Relaxed structures: MgCdTe2

Films of MgCdTe2 with (11-20) faces were cut to different thicknesses. Each has the bulk's composition, and bare surfaces. Indices refer to the conventional cell of the ordered crystal (R3m). On the cubic axes of the simpler crystal in which Mg and Cd aren't told apart, (11-20) is of the type {110}. The in-plane lattice was held at the bulk's, and all atoms relaxed.

The (11-20) surface of MgCdTe2 (R3m), 4.6 Å film, relaxed in PBE (GPAW):
8
Lattice="8.003 -0.0015 0 -2.685 7.5689 0 0 0 15.3229" pbc="T T F"
Te -1.109 6.457 6.242
Te 4.168 2.707 6.284
Mg 3.773 0.181 7.338
Cd 6.477 3.897 7.326
Cd 7.819 0.113 7.997
Mg 2.43 3.966 7.985
Te 2.825 6.491 9.038
Te 0.234 2.673 9.081
